Relaxed structures: Pt5Ag3

In Pt5Ag3, one Ag atom in 9 (site 1 of 2) was replaced by Li, Mg or Cu. All runs used one cell of 24 atoms, in which the atoms and the lattice relaxed.

Pt5Ag3 (C2/m), relaxed in r2SCAN:
{"group": "C2/m", "cell": {"a": 12.223, "b": 2.778, "c": 9.418, "beta": 127.31}, "sites": [["Ag", "2d", 0, 0.5, 0.5], ["Ag", "4i", 0.1286, 0, 0.3753], ["Pt", "2a", 0, 0, 0], ["Pt", "4i", 0.1214, 0.5, 0.8738], ["Pt", "4i", 0.2497, 0, 0.7614]]}

Pt5Ag3 (C2/m), relaxed in PBEsol:
{"group": "C2/m", "cell": {"a": 12.139, "b": 2.763, "c": 9.338, "beta": 127.6}, "sites": [["Ag", "2d", 0, 0.5, 0.5], ["Ag", "4i", 0.1278, 0, 0.3754], ["Pt", "2a", 0, 0, 0], ["Pt", "4i", 0.1227, 0.5, 0.8746], ["Pt", "4i", 0.25, 0, 0.7595]]}

Pt5Ag3 (C2/m), relaxed in HISS:
{"group": "C2/m", "cell": {"a": 12.165, "b": 2.763, "c": 9.399, "beta": 126.77}, "sites": [["Ag", "2d", 0, 0.5, 0.5], ["Ag", "4i", 0.1293, 0, 0.3744], ["Pt", "2a", 0, 0, 0], ["Pt", "4i", 0.1197, 0.5, 0.8729], ["Pt", "4i", 0.2497, 0, 0.7647]]}

Pt5Ag3 (C2/m), relaxed in HSE06:
{"group": "C2/m", "cell": {"a": 12.197, "b": 2.773, "c": 9.415, "beta": 127.01}, "sites": [["Ag", "2d", 0, 0.5, 0.5], ["Ag", "4i", 0.1288, 0, 0.3744], ["Pt", "2a", 0, 0, 0], ["Pt", "4i", 0.1206, 0.5, 0.8736], ["Pt", "4i", 0.2498, 0, 0.7634]]}

Li substituting for Ag (site 1 of 2) in Pt5Ag3 (C2/m), 1 in 9, relaxed in r2SCAN:
{"group": "C2/m", "cell": {"a": 12.225, "b": 8.301, "c": 9.356, "beta": 127.32}, "sites": [["Ag", "4h", 0, 0.1705, 0.5], ["Ag", "4i", 0.1279, 0, 0.3752], ["Ag", "8j", 0.1281, 0.3346, 0.3779], ["Li", "2d", 0, 0.5, 0.5], ["Pt", "2a", 0, 0, 0], ["Pt", "4g", 0, 0.3343, 0], ["Pt", "4i", 0.1188, 0.5, 0.8678], ["Pt", "4i", 0.2496, 0, 0.76], ["Pt", "8j", 0.1219, 0.1672, 0.8737], ["Pt", "8j", 0.2471, 0.3348, 0.7579]]}

Li substituting for Ag (site 1 of 2) in Pt5Ag3 (C2/m), 1 in 9, relaxed in PBEsol:
{"group": "C2/m", "cell": {"a": 12.132, "b": 8.254, "c": 9.288, "beta": 127.56}, "sites": [["Ag", "4h", 0, 0.1705, 0.5], ["Ag", "4i", 0.1273, 0, 0.3753], ["Ag", "8j", 0.1272, 0.3346, 0.3777], ["Li", "2d", 0, 0.5, 0.5], ["Pt", "2a", 0, 0, 0], ["Pt", "4g", 0, 0.3341, 0], ["Pt", "4i", 0.1209, 0.5, 0.87], ["Pt", "4i", 0.2497, 0, 0.7581], ["Pt", "8j", 0.1232, 0.1672, 0.8745], ["Pt", "8j", 0.2478, 0.3347, 0.7568]]}

Li substituting for Ag (site 1 of 2) in Pt5Ag3 (C2/m), 1 in 9, relaxed in HISS:
{"group": "C2/m", "cell": {"a": 12.178, "b": 8.249, "c": 9.333, "beta": 126.77}, "sites": [["Ag", "4h", 0, 0.1708, 0.5], ["Ag", "4i", 0.1283, 0, 0.3744], ["Ag", "8j", 0.1288, 0.3344, 0.3772], ["Li", "2d", 0, 0.5, 0.5], ["Pt", "2a", 0, 0, 0], ["Pt", "4g", 0, 0.3349, 0], ["Pt", "4i", 0.1173, 0.5, 0.8663], ["Pt", "4i", 0.2498, 0, 0.7634], ["Pt", "8j", 0.1202, 0.1671, 0.8723], ["Pt", "8j", 0.2475, 0.3346, 0.7618]]}

Li substituting for Ag (site 1 of 2) in Pt5Ag3 (C2/m), 1 in 9, relaxed in HSE06:
{"group": "C2/m", "cell": {"a": 12.203, "b": 8.283, "c": 9.35, "beta": 127.01}, "sites": [["Ag", "4h", 0, 0.1708, 0.5], ["Ag", "4i", 0.1279, 0, 0.3744], ["Ag", "8j", 0.1282, 0.3346, 0.3773], ["Li", "2d", 0, 0.5, 0.5], ["Pt", "2a", 0, 0, 0], ["Pt", "4g", 0, 0.3345, 0], ["Pt", "4i", 0.1183, 0.5, 0.8678], ["Pt", "4i", 0.2497, 0, 0.7618], ["Pt", "8j", 0.1212, 0.1672, 0.8735], ["Pt", "8j", 0.2474, 0.3348, 0.7601]]}

Mg substituting for Ag (site 1 of 2) in Pt5Ag3 (C2/m), 1 in 9, relaxed in r2SCAN:
{"group": "C2/m", "cell": {"a": 12.248, "b": 8.337, "c": 9.398, "beta": 127.55}, "sites": [["Ag", "4h", 0, 0.1669, 0.5], ["Ag", "4i", 0.1281, 0, 0.3741], ["Ag", "8j", 0.1292, 0.3331, 0.3753], ["Mg", "2d", 0, 0.5, 0.5], ["Pt", "2a", 0, 0, 0], ["Pt", "4g", 0, 0.3342, 0], ["Pt", "4i", 0.1176, 0.5, 0.8674], ["Pt", "4i", 0.2494, 0, 0.7614], ["Pt", "8j", 0.1221, 0.1665, 0.8751], ["Pt", "8j", 0.2454, 0.3343, 0.7567]]}

Mg substituting for Ag (site 1 of 2) in Pt5Ag3 (C2/m), 1 in 9, relaxed in PBEsol:
{"group": "C2/m", "cell": {"a": 12.158, "b": 8.289, "c": 9.326, "beta": 127.73}, "sites": [["Ag", "4h", 0, 0.1671, 0.5], ["Ag", "4i", 0.1276, 0, 0.3744], ["Ag", "8j", 0.1282, 0.3332, 0.3754], ["Mg", "2d", 0, 0.5, 0.5], ["Pt", "2a", 0, 0, 0], ["Pt", "4g", 0, 0.3341, 0], ["Pt", "4i", 0.1201, 0.5, 0.8703], ["Pt", "4i", 0.2495, 0, 0.7591], ["Pt", "8j", 0.1232, 0.1666, 0.8754], ["Pt", "8j", 0.2471, 0.334, 0.7568]]}

Mg substituting for Ag (site 1 of 2) in Pt5Ag3 (C2/m), 1 in 9, relaxed in HISS:
{"group": "C2/m", "cell": {"a": 12.181, "b": 8.294, "c": 9.389, "beta": 127.13}, "sites": [["Ag", "4h", 0, 0.167, 0.5], ["Ag", "4i", 0.1286, 0, 0.3732], ["Ag", "8j", 0.1297, 0.333, 0.3743], ["Mg", "2d", 0, 0.5, 0.5], ["Pt", "2a", 0, 0, 0], ["Pt", "4g", 0, 0.3344, 0], ["Pt", "4i", 0.1162, 0.5, 0.867], ["Pt", "4i", 0.2497, 0, 0.7649], ["Pt", "8j", 0.1204, 0.1664, 0.8744], ["Pt", "8j", 0.2451, 0.3344, 0.7594]]}

Mg substituting for Ag (site 1 of 2) in Pt5Ag3 (C2/m), 1 in 9, relaxed in HSE06:
{"group": "C2/m", "cell": {"a": 12.209, "b": 8.322, "c": 9.404, "beta": 127.28}, "sites": [["Ag", "4h", 0, 0.167, 0.5], ["Ag", "4i", 0.1282, 0, 0.3732], ["Ag", "8j", 0.1293, 0.3331, 0.3744], ["Mg", "2d", 0, 0.5, 0.5], ["Pt", "2a", 0, 0, 0], ["Pt", "4g", 0, 0.3343, 0], ["Pt", "4i", 0.1171, 0.5, 0.8677], ["Pt", "4i", 0.2497, 0, 0.7636], ["Pt", "8j", 0.1214, 0.1665, 0.8751], ["Pt", "8j", 0.2453, 0.3344, 0.7584]]}

Cu substituting for Ag (site 1 of 2) in Pt5Ag3 (C2/m), 1 in 9, relaxed in r2SCAN:
{"group": "C2/m", "cell": {"a": 12.229, "b": 8.313, "c": 9.345, "beta": 127.56}, "sites": [["Ag", "4h", 0, 0.1698, 0.5], ["Ag", "4i", 0.1271, 0, 0.3757], ["Ag", "8j", 0.1278, 0.3346, 0.3777], ["Cu", "2d", 0, 0.5, 0.5], ["Pt", "2a", 0, 0, 0], ["Pt", "4g", 0, 0.333, 0], ["Pt", "4i", 0.1183, 0.5, 0.8666], ["Pt", "4i", 0.2494, 0.5, 0.2374], ["Pt", "8j", 0.1228, 0.1665, 0.876], ["Pt", "8j", 0.2451, 0.3352, 0.7541]]}

Cu substituting for Ag (site 1 of 2) in Pt5Ag3 (C2/m), 1 in 9, relaxed in PBEsol:
{"group": "C2/m", "cell": {"a": 12.135, "b": 8.266, "c": 9.278, "beta": 127.79}, "sites": [["Ag", "4h", 0, 0.1698, 0.5], ["Ag", "4i", 0.1266, 0, 0.3757], ["Ag", "8j", 0.1271, 0.3346, 0.3774], ["Cu", "2d", 0, 0.5, 0.5], ["Pt", "2a", 0, 0, 0], ["Pt", "4g", 0, 0.3331, 0], ["Pt", "4i", 0.12, 0.5, 0.8683], ["Pt", "4i", 0.2494, 0.5, 0.2395], ["Pt", "8j", 0.1239, 0.1666, 0.8765], ["Pt", "8j", 0.246, 0.3351, 0.7534]]}

Cu substituting for Ag (site 1 of 2) in Pt5Ag3 (C2/m), 1 in 9, relaxed in HISS:
{"group": "C2/m", "cell": {"a": 12.174, "b": 8.263, "c": 9.322, "beta": 126.96}, "sites": [["Ag", "4h", 0, 0.17, 0.5], ["Ag", "4i", 0.1278, 0, 0.375], ["Ag", "8j", 0.1284, 0.3346, 0.3773], ["Cu", "2d", 0, 0.5, 0.5], ["Pt", "2a", 0, 0, 0], ["Pt", "4g", 0, 0.3334, 0], ["Pt", "4i", 0.1173, 0.5, 0.8669], ["Pt", "4i", 0.2494, 0.5, 0.2348], ["Pt", "8j", 0.121, 0.1666, 0.8746], ["Pt", "8j", 0.246, 0.3348, 0.7583]]}

Cu substituting for Ag (site 1 of 2) in Pt5Ag3 (C2/m), 1 in 9, relaxed in HSE06:
{"group": "C2/m", "cell": {"a": 12.202, "b": 8.296, "c": 9.34, "beta": 127.18}, "sites": [["Ag", "4h", 0, 0.1699, 0.5], ["Ag", "4i", 0.1274, 0, 0.375], ["Ag", "8j", 0.128, 0.3346, 0.3772], ["Cu", "2d", 0, 0.5, 0.5], ["Pt", "2a", 0, 0, 0], ["Pt", "4g", 0, 0.3333, 0], ["Pt", "4i", 0.1181, 0.5, 0.8676], ["Pt", "4i", 0.2494, 0.5, 0.236], ["Pt", "8j", 0.1219, 0.1666, 0.8754], ["Pt", "8j", 0.2459, 0.3349, 0.757]]}
